Relaxed structures: YbBi2O4Br

One point defect at a time was put into YbBi2O4Br: O vacancy; Bi-on-Yb antisite; Br interstitial. The perfect cell has 32 atoms. Its lattice was held, and the atoms relaxed.

YbBi2O4Br (P4/mmm), relaxed in r2SCAN (VASP):
{"group": "P4/mmm", "cell": {"a": 3.875, "c": 9.184}, "sites": [["Bi", "2h", 0.5, 0.5, 0.2593], ["Br", "1b", 0, 0, 0.5], ["O", "4i", 0, 0.5, 0.1491], ["Yb", "1a", 0, 0, 0]]}

YbBi2O4Br (P4/mmm), relaxed in PBEsol (VASP):
{"group": "P4/mmm", "cell": {"a": 3.854, "c": 9.061}, "sites": [["Bi", "2h", 0.5, 0.5, 0.2639], ["Br", "1b", 0, 0, 0.5], ["O", "4i", 0, 0.5, 0.1502], ["Yb", "1a", 0, 0, 0]]}

A neutral O vacancy in YbBi2O4Br (P4/mmm), 32-atom cell, relaxed in r2SCAN (VASP):
{"group": "Imm2", "cell": {"a": 7.749, "b": 7.749, "c": 18.369}, "sites": [["Bi", "4d", 0, 0.2434, 0.6173], ["Bi", "4d", 0, 0.2501, 0.1222], ["Bi", "4d", 0, 0.2566, 0.8773], ["Bi", "4d", 0, 0.267, 0.3902], ["Br", "4c", 0.2423, 0.5, 0.0013], ["Br", "4c", 0.2492, 0, 0.9969], ["O", "2a", 0, 0, 0.183], ["O", "2a", 0, 0, 0.6755], ["O", "2a", 0, 0, 0.8225], ["O", "2b", 0, 0.5, 0.1778], ["O", "2b", 0, 0.5, 0.3338], ["O", "2b", 0, 0.5, 0.6675], ["O", "2b", 0, 0.5, 0.8183], ["O", "8e", 0.2291, 0.23, 0.3259], ["O", "8e", 0.2445, 0.2471, 0.6747], ["Yb", "4c", 0.2369, 0.5, 0.7422], ["Yb", "4c", 0.247, 0.5, 0.2497]]}

A neutral O vacancy in YbBi2O4Br (P4/mmm), 32-atom cell, relaxed in PBEsol (VASP):
{"group": "Imm2", "cell": {"a": 7.708, "b": 7.708, "c": 18.122}, "sites": [["Bi", "4d", 0, 0.2434, 0.6152], ["Bi", "4d", 0, 0.2503, 0.1199], ["Bi", "4d", 0, 0.2567, 0.8795], ["Bi", "4d", 0, 0.2671, 0.3924], ["Br", "4c", 0.2419, 0.5, 0.0006], ["Br", "4c", 0.2484, 0, 0.9973], ["O", "2a", 0, 0, 0.1816], ["O", "2a", 0, 0, 0.6754], ["O", "2a", 0, 0, 0.8234], ["O", "2b", 0, 0.5, 0.1772], ["O", "2b", 0, 0.5, 0.3336], ["O", "2b", 0, 0.5, 0.667], ["O", "2b", 0, 0.5, 0.8188], ["O", "8e", 0.2293, 0.2299, 0.3265], ["O", "8e", 0.2451, 0.2467, 0.6741], ["Yb", "4c", 0.2369, 0.5, 0.7423], ["Yb", "4c", 0.2468, 0.5, 0.2505]]}

A neutral Bi-on-Yb antisite in YbBi2O4Br (P4/mmm), 32-atom cell, relaxed in r2SCAN (VASP):
{"group": "I4/mmm", "cell": {"a": 7.749, "c": 18.369}, "sites": [["Bi", "2a", 0, 0, 0], ["Bi", "16m", 0.2461, 0.2461, 0.3673], ["Br", "4d", 0, 0.5, 0.25], ["Br", "4e", 0, 0, 0.2528], ["O", "16n", 0, 0.2385, 0.0712], ["O", "16n", 0, 0.2546, 0.4234], ["Yb", "2b", 0, 0, 0.5], ["Yb", "4c", 0, 0.5, 0]]}

A neutral Bi-on-Yb antisite in YbBi2O4Br (P4/mmm), 32-atom cell, relaxed in PBEsol (VASP):
{"group": "I4/mmm", "cell": {"a": 7.708, "c": 18.122}, "sites": [["Bi", "2a", 0, 0, 0], ["Bi", "16m", 0.246, 0.246, 0.3652], ["Br", "4d", 0, 0.5, 0.25], ["Br", "4e", 0, 0, 0.2521], ["O", "16n", 0, 0.2396, 0.072], ["O", "16n", 0, 0.2545, 0.423], ["Yb", "2b", 0, 0, 0.5], ["Yb", "4c", 0, 0.5, 0]]}

A neutral Br interstitial in YbBi2O4Br (P4/mmm), 32-atom cell, relaxed in r2SCAN (VASP):
{"group": "I4/mmm", "cell": {"a": 7.749, "c": 18.369}, "sites": [["Bi", "16m", 0.2419, 0.2419, 0.3773], ["Br", "2b", 0, 0, 0.5], ["Br", "4c", 0, 0.5, 0], ["Br", "4e", 0, 0, 0.0617], ["O", "16n", 0, 0.2476, 0.3198], ["O", "16n", 0, 0.2529, 0.1743], ["Yb", "4d", 0, 0.5, 0.25], ["Yb", "4e", 0, 0, 0.2461]]}

A neutral Br interstitial in YbBi2O4Br (P4/mmm), 32-atom cell, relaxed in PBEsol (VASP):
{"group": "I4/mmm", "cell": {"a": 7.708, "c": 18.122}, "sites": [["Bi", "16m", 0.2419, 0.2419, 0.3796], ["Br", "2b", 0, 0, 0.5], ["Br", "4c", 0, 0.5, 0], ["Br", "4e", 0, 0, 0.0632], ["O", "16n", 0, 0.2478, 0.3205], ["O", "16n", 0, 0.2529, 0.1738], ["Yb", "4d", 0, 0.5, 0.25], ["Yb", "4e", 0, 0, 0.2463]]}
